Orthorhombic TiTaNi2Si4 from first principles

This crystal was modelled from TiMoNi2Al4 (Pmm2; itself made from TiMoAl6 by substitution) by replacing Mo by Ta, then replacing Al by Si.

How was it computed?
We optimised the atoms and lattice with plane-wave r2SCAN in our DFT code, keeping the symmetry. For comparison we relaxed it with the hybrid HSE06 (our DFT code) and PBEsol (our DFT code).

Computing times, on virtual CPUs of a shared AMD EPYC server
Method | k-points | One run
r2SCAN (our DFT code) | 12×8×4 | 84 s on 1 CPU
PBEsol (our DFT code) | 12×8×4 | 65 s on 1 CPU
SCAN+rVV10 (VASP) | 12×8×4 | not given
r2SCAN (our DFT code, second run) | 12×8×4 | 62 s on 1 CPU
HSE06 (our DFT code) | 10×7×3 | 1.7 min on 2 CPUs
HSE12 (our DFT code) | 10×7×3 | 2.2 min on 2 CPUs
RPA@r2SCAN (VASP) | n/a | not given
One run is the wall time to compute the 8-atom cell from scratch, at fixed geometry with those k-points, plus any analysis of its bands, orbitals and charges, which differs between methods. The RPA's time for a cell covers about twenty starts of its program, on the primitive cell and several k-meshes, which count as one run.

The cell's proportions changed by 43% as it relaxed. The properties listed below are for a state with no moment on Ni. HSE06 tends to make a metal's bands too wide and its moments too large, so a GGA is often nearer to measurement. The density of states is a broadened average over interpolated bands, and can be 20% or more from the value at the Fermi level itself.

Where are the atoms?
{"space_group": "Pmm2 (No. 25)", "abc_angstrom": [3.475, 3.585, 8.531], "angles": [90, 90, 90], "sites": [["Si", "1d", 0.5, 0.5, 0.9322], ["Si", "1b", 0, 0.5, 0.2636], ["Si", "1c", 0.5, 0, 0.7246], ["Si", "1c", 0.5, 0, 0.2663], ["Ti", "1d", 0.5, 0.5, 0.4907], ["Ni", "1a", 0, 0, 0.5468], ["Ni", "1b", 0, 0.5, 0.7534], ["Ta", "1a", 0, 0, 0.0224]]}

What does the calculation predict?
Property | r2SCAN | HSE06 | PBEsol
Formation energy (eV/atom) | −0.375 | −0.402 | −0.475
Volume per atom (Å³) | 13.28 | 13.29 | 13.15
Bulk modulus (GPa) | 165 | 166 | 169
Density of states within 0.4 eV of E_F (states/eV per atom) | 0.58 | 0.45 | 0.61
Shear modulus (GPa) | 79 | n/a | 76
Debye temperature from elasticity (K) | 465 | n/a | 458

It has no band gap in r2SCAN. It has none in HSE06 or HSE12 either.

What is known of its stability?
At 0 K, PBEsol finds no imaginary vibration at the zone centre. The RPA's numerical error is about 5 meV per atom in a crystal with a clear gap and 15 in one without, or at times three times that, so it doesn't resolve smaller differences. Its formation energies count from magnetic elements whose own energies can be 0.1 to 0.2 eV per atom off. In RPA@r2SCAN (VASP), at the r2SCAN geometry, this crystal's formation energy from the elements is −0.310 eV/atom.